Relaxed structures: TaWO4

Films of TaWO4 with (110) faces were cut to different thicknesses. Each has the bulk's composition, and bare surfaces. Indices refer to the conventional cell of the ordered crystal (I41md). On the tetragonal axes of the simpler crystal in which W and Ta aren't told apart, (110) is of the type {100}. The in-plane lattice was held at the bulk's, and all atoms relaxed.

The (110) surface of TaWO4 (I41md), 4.9 Å film, relaxed in PBEsol (VASP):
12
Lattice="5.67 -0.0002 0 -2.8164 4.921 0 0 0 17.6223" pbc="T T F"
O 1.444 2.507 6.233
O 4.712 0.517 6.642
Ta 0.506 1.43 7.582
W 1.829 3.77 7.57
O -2.102 4.482 8.512
O 2.171 2.058 8.653
O -0.664 2.058 8.969
O 0.733 4.482 9.11
Ta 3.341 1.429 10.04
W -1.006 3.77 10.052
O 1.877 0.517 10.98
O -1.391 2.507 11.389

The (110) surface of TaWO4 (I41md), 7.4 Å film, relaxed in PBEsol (VASP):
18
Lattice="5.67 -0.0002 0 -2.8164 4.921 0 0 0 20.0747" pbc="T T F"
O 1.539 2.359 6.217
O 4.966 0.38 6.654
W 2.098 3.59 7.516
Ta 0.656 1.341 7.666
O 2.431 1.88 8.544
O -1.861 4.416 8.515
O 1.04 4.31 8.984
O -0.511 2.01 9.053
Ta 3.477 1.108 10.037
W -0.615 3.829 10.037
O 3.425 3.016 11.021
O 1.798 0.583 11.091
O 4.667 0.583 11.531
O 0.514 3.039 11.56
Ta 2.265 3.695 12.409
W 0.647 1.143 12.559
O 2.107 2.039 13.421
O 5.526 0.046 13.858

The (110) surface of TaWO4 (I41md), 9.8 Å film, relaxed in PBEsol (VASP):
24
Lattice="5.67 -0.0002 0 -2.8164 4.921 0 0 0 22.5271" pbc="T T F"
O 1.398 2.423 6.223
O 4.876 0.423 6.653
W 1.984 3.642 7.531
Ta 0.553 1.395 7.679
O -1.987 4.464 8.484
O 2.336 1.936 8.555
O -0.631 2.076 9.034
O 0.915 4.38 8.97
W -0.761 3.908 10.011
Ta 3.428 1.158 10.081
O 3.275 3.059 10.987
O 1.736 0.662 11.095
O 0.328 3.122 11.432
O 4.683 0.598 11.54
Ta 2.02 3.618 12.447
W 0.647 1.447 12.516
O -2.04 4.536 13.493
O 2.323 1.92 13.557
O -0.579 2.003 14.043
O 0.927 4.396 13.972
Ta -0.855 3.855 14.848
W 3.392 1.182 14.997
O 3.468 2.884 15.874
O -0.01 4.884 16.304
